Relaxed structures: LaPdCuZn

In LaPdCuZn, one Zn atom in 8 was replaced by Al or In. All runs used one cell of 32 atoms, in which the atoms and the lattice relaxed.

Al substituting for Zn in LaPdCuZn (R3m), 1 in 8, relaxed in r2SCAN (our DFT code):
{"group": "R3m", "cell": {"a": 8.722, "c": 29.304}, "sites": [["Al", "3a", 0, 0, 0.251], ["Cu", "3a", 0, 0, 0.3989], ["Cu", "3a", 0, 0, 0.8998], ["Cu", "9b", 0.0001, 0.5, 0.3991], ["Cu", "9b", 0.1668, 0.3336, 0.2324], ["La", "3a", 0, 0, 0.0001], ["La", "3a", 0, 0, 0.4996], ["La", "9b", 0.1672, 0.3344, 0.8334], ["La", "9b", 0.1676, 0.3352, 0.3335], ["Pd", "3a", 0, 0, 0.1021], ["Pd", "3a", 0, 0, 0.6016], ["Pd", "9b", 0.0004, 0.5002, 0.1029], ["Pd", "9b", 0.1681, 0.3362, 0.9359], ["Zn", "3a", 0, 0, 0.7501], ["Zn", "9b", 0.1668, 0.3337, 0.0823], ["Zn", "9b", 0.167, 0.334, 0.5825]]}

Al substituting for Zn in LaPdCuZn (R3m), 1 in 8, relaxed in PBEsol (our DFT code):
{"group": "R3m", "cell": {"a": 8.66, "c": 28.766}, "sites": [["Al", "3a", 0, 0, 0.2511], ["Cu", "3a", 0, 0, 0.3981], ["Cu", "3a", 0, 0, 0.8992], ["Cu", "9b", 0.1667, 0.3334, 0.732], ["Cu", "9b", 0.167, 0.3339, 0.2319], ["La", "3a", 0, 0, 0.0002], ["La", "3a", 0, 0, 0.4995], ["La", "9b", 0.1668, 0.3336, 0.8334], ["La", "9b", 0.1679, 0.3357, 0.3335], ["Pd", "3a", 0, 0, 0.1033], ["Pd", "3a", 0, 0, 0.6024], ["Pd", "9b", 0.0004, 0.5002, 0.1035], ["Pd", "9b", 0.1682, 0.3363, 0.9366], ["Zn", "3a", 0, 0, 0.7498], ["Zn", "9b", 0.1668, 0.3335, 0.0821], ["Zn", "9b", 0.167, 0.334, 0.5824]]}

Al substituting for Zn in LaPdCuZn (R3m), 1 in 8, relaxed in OFR2 (VASP):
{"group": "R3m", "cell": {"a": 8.664, "c": 28.972}, "sites": [["Al", "3a", 0, 0, 0.2511], ["Cu", "3a", 0, 0, 0.3985], ["Cu", "3a", 0, 0, 0.8992], ["Cu", "9b", 0.1667, 0.3334, 0.732], ["Cu", "9b", 0.1669, 0.3339, 0.2321], ["La", "3a", 0, 0, 0.0001], ["La", "3a", 0, 0, 0.4995], ["La", "9b", 0.1668, 0.3336, 0.8333], ["La", "9b", 0.1679, 0.3358, 0.3336], ["Pd", "3a", 0, 0, 0.1027], ["Pd", "3a", 0, 0, 0.6022], ["Pd", "9b", 0.0004, 0.5002, 0.1034], ["Pd", "9b", 0.1682, 0.3364, 0.9364], ["Zn", "3a", 0, 0, 0.7498], ["Zn", "9b", 0.1668, 0.3336, 0.0823], ["Zn", "9b", 0.1671, 0.3341, 0.5826]]}

Al substituting for Zn in LaPdCuZn (R3m), 1 in 8, relaxed in HSE06 (our DFT code):
{"group": "R3m", "cell": {"a": 8.86, "c": 28.935}, "sites": [["Al", "3a", 0, 0, 0.7465], ["Cu", "3a", 0, 0, 0.101], ["Cu", "3a", 0, 0, 0.6025], ["Cu", "9b", 0.0002, 0.5001, 0.6016], ["Cu", "9b", 0.167, 0.3339, 0.435], ["La", "3a", 0, 0, 0.0006], ["La", "3a", 0, 0, 0.5012], ["La", "9b", 0.001, 0.5005, 0.5003], ["La", "9b", 0.0022, 0.5011, 0.0004], ["Pd", "3a", 0, 0, 0.3988], ["Pd", "3a", 0, 0, 0.8975], ["Pd", "9b", 0.0051, 0.5026, 0.3978], ["Pd", "9b", 0.1668, 0.3337, 0.2305], ["Zn", "3a", 0, 0, 0.2484], ["Zn", "9b", 0.0003, 0.5002, 0.2495], ["Zn", "9b", 0.0011, 0.5005, 0.7494]]}

In substituting for Zn in LaPdCuZn (R3m), 1 in 8, relaxed in r2SCAN (our DFT code):
{"group": "R3m", "cell": {"a": 8.787, "c": 29.171}, "sites": [["Cu", "3a", 0, 0, 0.1014], ["Cu", "3a", 0, 0, 0.6002], ["Cu", "9b", 0.0003, 0.5002, 0.1005], ["Cu", "9b", 0.0109, 0.5054, 0.6018], ["In", "3a", 0, 0, 0.2535], ["La", "3a", 0, 0, 0.0011], ["La", "3a", 0, 0, 0.4987], ["La", "9b", 0.0022, 0.5011, 0.4999], ["La", "9b", 0.168, 0.336, 0.3333], ["Pd", "3a", 0, 0, 0.397], ["Pd", "3a", 0, 0, 0.8976], ["Pd", "9b", 0.1668, 0.3336, 0.7313], ["Pd", "9b", 0.1722, 0.3443, 0.2291], ["Zn", "3a", 0, 0, 0.7504], ["Zn", "9b", 0.1668, 0.3336, 0.0837], ["Zn", "9b", 0.167, 0.334, 0.5839]]}

In substituting for Zn in LaPdCuZn (R3m), 1 in 8, relaxed in PBEsol (our DFT code):
{"group": "R3m", "cell": {"a": 8.72, "c": 28.633}, "sites": [["Cu", "3a", 0, 0, 0.3979], ["Cu", "3a", 0, 0, 0.8995], ["Cu", "9b", 0.167, 0.334, 0.7323], ["Cu", "9b", 0.172, 0.3441, 0.2309], ["In", "3a", 0, 0, 0.246], ["La", "3a", 0, 0, 0.0015], ["La", "3a", 0, 0, 0.4988], ["La", "9b", 0.0043, 0.5022, 0.5001], ["La", "9b", 0.1679, 0.3357, 0.3333], ["Pd", "3a", 0, 0, 0.1047], ["Pd", "3a", 0, 0, 0.6031], ["Pd", "9b", 0.0002, 0.5001, 0.1026], ["Pd", "9b", 0.0101, 0.5051, 0.6049], ["Zn", "3a", 0, 0, 0.7491], ["Zn", "9b", 0.0006, 0.5003, 0.2493], ["Zn", "9b", 0.0006, 0.5003, 0.7495]]}

In substituting for Zn in LaPdCuZn (R3m), 1 in 8, relaxed in OFR2 (VASP):
{"group": "R3m", "cell": {"a": 8.726, "c": 28.815}, "sites": [["Cu", "3a", 0, 0, 0.3994], ["Cu", "3a", 0, 0, 0.8982], ["Cu", "9b", 0.1669, 0.3338, 0.2324], ["Cu", "9b", 0.1721, 0.3441, 0.731], ["In", "3a", 0, 0, 0.7459], ["La", "3a", 0, 0, 0.5014], ["La", "3a", 0, 0, 0.9989], ["La", "9b", 0.0039, 0.5019, 0], ["La", "9b", 0.1678, 0.3356, 0.8333], ["Pd", "3a", 0, 0, 0.1029], ["Pd", "3a", 0, 0, 0.604], ["Pd", "9b", 0.0001, 0.5001, 0.6025], ["Pd", "9b", 0.0102, 0.5051, 0.1048], ["Zn", "3a", 0, 0, 0.2492], ["Zn", "9b", 0.0005, 0.5003, 0.2498], ["Zn", "9b", 0.0007, 0.5003, 0.7495]]}

In substituting for Zn in LaPdCuZn (R3m), 1 in 8, relaxed in HSE06 (our DFT code):
{"group": "R3m", "cell": {"a": 8.921, "c": 28.837}, "sites": [["Cu", "3a", 0, 0, 0.3973], ["Cu", "3a", 0, 0, 0.8992], ["Cu", "9b", 0.167, 0.334, 0.732], ["Cu", "9b", 0.1712, 0.3425, 0.2308], ["In", "3a", 0, 0, 0.2477], ["La", "3a", 0, 0, 0.0007], ["La", "3a", 0, 0, 0.4983], ["La", "9b", 0.0022, 0.5011, 0.4998], ["La", "9b", 0.1678, 0.3356, 0.3328], ["Pd", "3a", 0, 0, 0.1036], ["Pd", "3a", 0, 0, 0.6017], ["Pd", "9b", 0.0005, 0.5002, 0.102], ["Pd", "9b", 0.0097, 0.5049, 0.6039], ["Zn", "3a", 0, 0, 0.7509], ["Zn", "9b", 0.0004, 0.5002, 0.7511], ["Zn", "9b", 0.0007, 0.5003, 0.2511]]}
